Relaxed structures: CaCuSb

One point defect at a time was put into CaCuSb: Cu vacancy; Sb vacancy. The perfect cell has 24 atoms. Its lattice was held, and the atoms relaxed.

CaCuSb (P63/mmc), relaxed in optB88-vdW (CP2K):
{"group": "P6_3/mmc", "cell": {"a": 4.502, "c": 8.202}, "sites": [["Ca", "2a", 0, 0, 0], ["Cu", "2d", "1/3", "2/3", 0.75], ["Sb", "2c", "1/3", "2/3", 0.25]]}

A neutral Cu vacancy in CaCuSb (P63/mmc), 24-atom cell, relaxed in r2SCAN (our DFT code):
{"group": "P-6m2", "cell": {"a": 8.864, "c": 8.238}, "sites": [["Ca", "2i", "2/3", "1/3", 0.2433], ["Ca", "6n", 0.1686, 0.3373, 0.247], ["Cu", "1b", 0, 0, 0.5], ["Cu", "3j", 0.3374, 0.1687, 0], ["Cu", "3k", 0.5001, 0.0002, 0.5], ["Sb", "1a", 0, 0, 0], ["Sb", "1d", "1/3", "2/3", 0.5], ["Sb", "3j", 0.0061, 0.503, 0], ["Sb", "3k", 0.333, 0.1665, 0.5]]}

A neutral Cu vacancy in CaCuSb (P63/mmc), 24-atom cell, relaxed in PBEsol (our DFT code):
{"group": "P-6m2", "cell": {"a": 8.807, "c": 8.05}, "sites": [["Ca", "2h", "1/3", "2/3", 0.2568], ["Ca", "6n", 0.3364, 0.1682, 0.2524], ["Cu", "1a", 0, 0, 0], ["Cu", "3j", 0, 0.5, 0], ["Cu", "3k", 0.1689, 0.3377, 0.5], ["Sb", "1b", 0, 0, 0.5], ["Sb", "1e", "2/3", "1/3", 0], ["Sb", "3j", 0.1666, 0.3331, 0], ["Sb", "3k", 0.5041, 0.0081, 0.5]]}

A neutral Cu vacancy in CaCuSb (P63/mmc), 24-atom cell, relaxed in optB88-vdW (CP2K):
{"group": "P-6m2", "cell": {"a": 9.004, "c": 8.202}, "sites": [["Ca", "2g", 0, 0, 0.2598], ["Ca", "6n", 0.5015, 0.0031, 0.2528], ["Cu", "1c", "1/3", "2/3", 0], ["Cu", "3j", 0.3332, 0.1666, 0], ["Cu", "3k", 0.1636, 0.3271, 0.5], ["Sb", "1d", "1/3", "2/3", 0.5], ["Sb", "1e", "2/3", "1/3", 0], ["Sb", "3j", 0.1666, 0.3332, 0], ["Sb", "3k", 0.3453, 0.1726, 0.5]]}

A neutral Sb vacancy in CaCuSb (P63/mmc), 24-atom cell, relaxed in r2SCAN (our DFT code):
{"group": "P-6m2", "cell": {"a": 8.864, "c": 8.238}, "sites": [["Ca", "2i", "2/3", "1/3", 0.248], ["Ca", "6n", 0.1685, 0.3369, 0.2557], ["Cu", "1b", 0, 0, 0.5], ["Cu", "1c", "1/3", "2/3", 0], ["Cu", "3j", 0.3327, 0.1664, 0], ["Cu", "3k", 0.0059, 0.503, 0.5], ["Sb", "1a", 0, 0, 0], ["Sb", "3j", 0.0017, 0.5008, 0], ["Sb", "3k", 0.3343, 0.1671, 0.5]]}

A neutral Sb vacancy in CaCuSb (P63/mmc), 24-atom cell, relaxed in PBEsol (our DFT code):
{"group": "P-6m2", "cell": {"a": 8.807, "c": 8.05}, "sites": [["Ca", "2h", "1/3", "2/3", 0.2516], ["Ca", "6n", 0.3373, 0.1687, 0.2443], ["Cu", "1a", 0, 0, 0], ["Cu", "1f", "2/3", "1/3", 0.5], ["Cu", "3j", 0.5036, 0.0072, 0], ["Cu", "3k", 0.1664, 0.3328, 0.5], ["Sb", "1b", 0, 0, 0.5], ["Sb", "3j", 0.1672, 0.3344, 0], ["Sb", "3k", 0.5008, 0.0017, 0.5]]}

A neutral Sb vacancy in CaCuSb (P63/mmc), 24-atom cell, relaxed in optB88-vdW (CP2K):
{"group": "P-6m2", "cell": {"a": 9.004, "c": 8.202}, "sites": [["Ca", "2h", "1/3", "2/3", 0.2507], ["Ca", "6n", 0.3311, 0.1655, 0.2438], ["Cu", "1b", 0, 0, 0.5], ["Cu", "1e", "2/3", "1/3", 0], ["Cu", "3j", 0.1529, 0.3058, 0], ["Cu", "3k", 0.5001, 0.0002, 0.5], ["Sb", "1f", "2/3", "1/3", 0.5], ["Sb", "3j", 0.0045, 0.5023, 0], ["Sb", "3k", 0.1657, 0.3314, 0.5]]}
